Orthorhombic CsLiO from first principles

CsLiO was modelled from CsCuO (Cmcm) by replacing Cu by Li.

Structure relaxed by PBEsol in the program VASP. Also run on that structure: the hybrid HSE06 (VASP) and rSCAN (VASP).

Computing times, on virtual CPUs of a shared server
Method | k-points | One run
PBEsol (VASP) | 5×5×5 | 63 s on 1 CPU
rSCAN (VASP) | 5×5×5 | 8.3 min on 1 CPU
HSE06 (VASP) | 3×3×3 | 91 s on 4 CPUs
One run is the wall time to compute the 6-atom cell from scratch, at fixed geometry with those k-points, plus any analysis of its bands, orbitals and charges, which differs between methods.

data_CsLiO
_symmetry_space_group_name_H-M 'Cmcm'
_symmetry_Int_Tables_number 63
_cell_length_a 5.309
_cell_length_b 10.785
_cell_length_c 5.3
_cell_angle_alpha 90
_cell_angle_beta 90
_cell_angle_gamma 90
loop_
_atom_site_label
_atom_site_fract_x
_atom_site_fract_y
_atom_site_fract_z
O1 0 0.6087 0.25
Li1 0 0.5 0
Cs1 0 0.2128 0.25

At 0 K, PBEsol finds no imaginary vibration at the zone centre.

Property | Method and value
Band gap (eV) | PBEsol gives 1.61, HSE06 gives 2.84, rSCAN gives 1.95
Formation energy (eV/atom) | PBEsol gives −1.370
Volume per atom (Å³) | PBEsol gives 25.29
Mean static permittivity | PBEsol gives 10.3
Bulk modulus (GPa) | PBEsol gives 22
Harmonic-mean electron mass (m_e) | PBEsol gives 0.438, rSCAN gives 0.458
Harmonic-mean hole mass (m_e) | PBEsol gives 3.13, rSCAN gives 3.23
Long-wavelength refractive index | PBEsol gives 1.75
Shear modulus (GPa) | PBEsol gives 5
Debye temperature from elasticity (K) | PBEsol gives 134
Highest TO phonon at Γ (cm⁻¹) | PBEsol gives 815

In PBEsol the gap is direct; the valence edge is mainly O p. The machine-learned potential MACE-MPA-0+D3(BJ) has no result, as it relaxes the crystal to another structure.